Monoclinic Mg6Al2ScGaO12 from first principles

This crystal was built from Mg3InGaO6 (R3m; itself made from Zn3InGaO6 by substitution) by replacing In by Al, then replacing 50% of the Ga by Sc in an ordered pattern.

Structure relaxed by PBEsol in the program VASP. Also run on that structure: the hybrid B3LYP (VASP). Relaxed separately: the machine-learned potential MACE-MPA-0.

Computing times, on virtual CPUs of a shared server
Method | k-points | One run
PBEsol (VASP) | 7×4×2 | 3.6 min on 4 CPUs
r2SCAN (VASP) | 7×4×2 | 8.4 min on 6 CPUs
B3LYP (VASP) | 4×2×1 | 11 min on 4 CPUs
MACE-MPA-0 | n/a | 1 s on 1 CPU
One run is the wall time to compute the 22-atom cell from scratch, at fixed geometry with those k-points, plus any analysis of its bands, orbitals and charges, which differs between methods.

The crystal is monoclinic (Pm). Its primitive cell in POSCAR format:
Mg6Al2ScGaO12
1.0
0 0 -3.2191
0.0014 -5.5878 0
-13.6705 1.8659 0
O Mg Sc Ga Al
12 6 1 1 2
Direct
0 0.0851 0.2534
0.5 0.5818 0.2529
0 0.9158 0.7443
0.5 0.4124 0.7391
0 0.8135 0.4385
0.5 0.3135 0.444
0 0.2124 0.5911
0.5 0.6849 0.591
0 0.3129 0.9309
0.5 0.8081 0.9313
0 0.6878 0.0626
0.5 0.1856 0.0612
0 0.7355 0.2074
0.5 0.2343 0.2057
0 0.2641 0.7867
0.5 0.7606 0.7875
0 0.1343 0.3977
0.5 0.6295 0.3967
0 0.8668 0.5917
0.5 0.3642 0.5921
0 0.9975 0.997
0.5 0.4995 0.997

Band gap (eV): PBEsol gives 3.17, B3LYP gives 5.36
Formation energy (eV/atom): PBEsol gives −2.705, MACE-MPA-0 gives −2.731
Volume per atom (Å³): PBEsol gives 11.18, MACE-MPA-0 gives 11.58
Bulk modulus (GPa): MACE-MPA-0 gives 143

In PBEsol the gap is nearly direct in this ordered cell; the valence edge is mainly O p.

At 0 K, MACE-MPA-0 finds no imaginary vibration in a supercell of 44 atoms. Its PBEsol energy of mixing from Mg3AlGaO6 and Mg3AlScO6 in the R3m structure is −3 meV/atom.